Relaxed structures: SrMoO4

In SrMoO4, one Sr atom in 4 was replaced by Sc, Ag or Lu. All runs used one cell of 24 atoms, in which the atoms and the lattice relaxed.

Sc substituting for Sr in SrMoO4 (I41/a), 1 in 4, spin-polarized, relaxed in r2SCAN (our DFT code):
24
Lattice="-2.618 -2.6258 -5.7856 2.618 2.6258 -5.7856 5.2791 -5.2947 0" pbc="T T T"
O 3.846 -4.482 -9.702
O 1.227 -0.947 -9.45
Sr 5.268 -2.658 -8.655
O 3.543 -6.666 -7.895
O 1.758 -3.902 -7.895
O 3.489 -1.191 -7.651
O 1.768 1.169 -7.651
O 4.41 -4.169 -6.752
O 0.686 -1.402 -6.81
Mo -0.025 -5.198 -5.805
Sr 2.617 -2.617 -5.786
Mo 0.046 -0.075 -5.805
Sr 2.64 2.596 -5.786
O 3.911 -0.67 -4.828
O 1.347 0.648 -4.828
O 4.152 -6.186 -4.747
O 1.149 -4.381 -4.747
O 4.073 -3.46 -3.916
O 1.413 -1.7 -3.664
Mo 5.268 -2.658 -2.893
Mo 0.011 -2.637 -2.907
Sc 2.629 -0.011 -2.902
O 3.509 -3.773 -0.966
O 1.954 -1.245 -1.025

Sc substituting for Sr in SrMoO4 (I41/a), 1 in 4, spin-polarized, relaxed in PBEsol (our DFT code):
24
Lattice="-2.616 -2.6165 -5.726 2.616 2.6165 -5.726 5.2482 -5.2492 0" pbc="T T T"
O 3.822 -4.429 -9.612
O 1.239 -0.928 -9.374
Mo 2.628 -5.245 -8.586
Sc 0.004 -2.621 -8.577
Sr 5.244 -2.629 -8.57
O 3.526 -6.633 -7.814
O 1.73 -3.858 -7.814
O 3.465 -1.164 -7.562
O 1.775 1.156 -7.562
O 0.684 -1.392 -6.757
O 4.365 -4.136 -6.701
Mo -0.038 -5.173 -5.734
Sr -2.585 -2.638 -5.726
Sr 2.593 -2.603 -5.726
Mo 0.046 -0.068 -5.734
O 3.88 -0.663 -4.767
O 1.36 0.654 -4.767
O 4.138 -6.169 -4.668
O 1.119 -4.321 -4.668
O 4.051 -3.445 -3.886
O 1.385 -1.697 -3.648
Mo 0.004 -2.621 -2.887
O 3.507 -3.738 -0.975
O 1.94 -1.233 -1.031

Sc substituting for Sr in SrMoO4 (I41/a), 1 in 4, spin-polarized, relaxed in N12 (VASP):
24
Lattice="-2.6149 -2.6147 -5.764 2.6149 2.6147 -5.764 5.2507 -5.2504 0" pbc="T T T"
O 3.831 -4.445 -9.657
O 1.257 -0.917 -9.422
Sc 0.005 -2.62 -8.599
Sr 5.245 -2.63 -8.631
O 3.522 -6.621 -7.872
O 1.739 -3.869 -7.872
O 3.454 -1.176 -7.624
O 1.786 1.166 -7.624
O 0.68 -1.388 -6.798
O 4.396 -4.119 -6.729
Mo -0.027 -5.169 -5.783
Sr 2.603 -2.598 -5.757
Mo 0.038 -0.071 -5.783
Sr 2.637 2.587 -5.757
O 3.902 -0.648 -4.818
O 1.339 0.637 -4.818
O 4.116 -6.139 -4.736
O 1.145 -4.352 -4.736
O 4.046 -3.431 -3.893
O 1.369 -1.708 -3.658
Mo 0.005 -2.62 -2.883
Mo 5.245 -2.63 -2.886
O 3.481 -3.757 -0.965
O 1.945 -1.237 -1.034

Ag substituting for Sr in SrMoO4 (I41/a), 1 in 4, spin-polarized, relaxed in r2SCAN (our DFT code):
24
Lattice="-2.6635 -2.6519 -5.8733 2.6635 2.6519 -5.8733 5.4733 -5.4491 0" pbc="T T T"
O 4.03 -4.668 -9.765
O 1.434 -0.849 -9.763
Mo 2.773 -5.413 -8.757
Ag 0.037 -2.688 -8.556
O 3.543 -6.673 -7.778
O 2.004 -4.152 -7.778
O 3.519 -1.264 -7.828
O 1.881 1.192 -7.828
O 0.757 -1.374 -6.946
O 4.683 -4.181 -6.847
Mo 0.105 -5.316 -5.956
Mo -0.032 -0.06 -5.956
Sr 2.766 -2.663 -5.845
Sr 2.634 2.59 -5.845
O 4.17 -0.721 -4.977
O 1.23 0.648 -4.977
O 4.209 -6.242 -4.918
O 1.337 -4.583 -4.918
O 4.18 -3.505 -3.892
O 1.303 -1.875 -3.89
Sr 2.773 -5.413 -2.955
Mo 0.037 -2.688 -2.939
O 1.98 -1.35 -1.073
O 3.527 -3.993 -0.973

Ag substituting for Sr in SrMoO4 (I41/a), 1 in 4, spin-polarized, relaxed in PBEsol (our DFT code):
24
Lattice="-2.6396 -2.6379 -5.831 2.6396 2.6379 -5.831 5.4465 -5.4426 0" pbc="T T T"
O 4.012 -4.652 -9.696
O 1.417 -0.864 -9.699
Mo 2.765 -5.401 -8.679
Ag 0.042 -2.68 -8.508
O 3.508 -1.266 -7.765
O 1.855 1.183 -7.765
O 3.551 -6.658 -7.703
O 1.979 -4.144 -7.703
O 0.765 -1.371 -6.908
O 4.642 -4.173 -6.807
Mo 0.12 -5.296 -5.923
Mo -0.037 -0.063 -5.923
Sr 2.753 -2.656 -5.801
Sr 2.61 2.573 -5.801
O 4.191 -6.247 -4.87
O 1.339 -4.554 -4.87
O 4.143 -0.735 -4.941
O 1.22 0.651 -4.941
O 4.158 -3.512 -3.865
O 1.306 -1.857 -3.868
Sr 2.765 -5.401 -2.936
Mo 0.042 -2.68 -2.919
O 1.958 -1.35 -1.077
O 3.528 -3.991 -0.976

Ag substituting for Sr in SrMoO4 (I41/a), 1 in 4, spin-polarized, relaxed in N12 (VASP):
24
Lattice="-2.6612 -2.648 -5.8612 2.6612 2.648 -5.8612 5.463 -5.4355 0" pbc="T T T"
O 1.441 -0.83 -9.761
O 4.02 -4.665 -9.728
Mo 2.767 -5.401 -8.727
Ag 0.035 -2.683 -8.521
O 3.498 -1.266 -7.828
O 1.895 1.196 -7.828
O 3.527 -6.651 -7.748
O 2.007 -4.15 -7.748
O 0.752 -1.352 -6.92
O 4.676 -4.168 -6.835
Mo 0.117 -5.31 -5.941
Mo -0.047 -0.055 -5.941
Sr 2.763 -2.651 -5.831
Sr 2.629 2.581 -5.831
O 4.184 -0.728 -4.981
O 1.209 0.658 -4.981
O 4.187 -6.218 -4.912
O 1.346 -4.584 -4.912
O 4.175 -3.488 -3.866
O 1.29 -1.888 -3.9
Sr 2.767 -5.401 -2.95
Mo 0.035 -2.683 -2.943
O 1.979 -1.366 -1.059
O 3.518 -3.985 -0.974
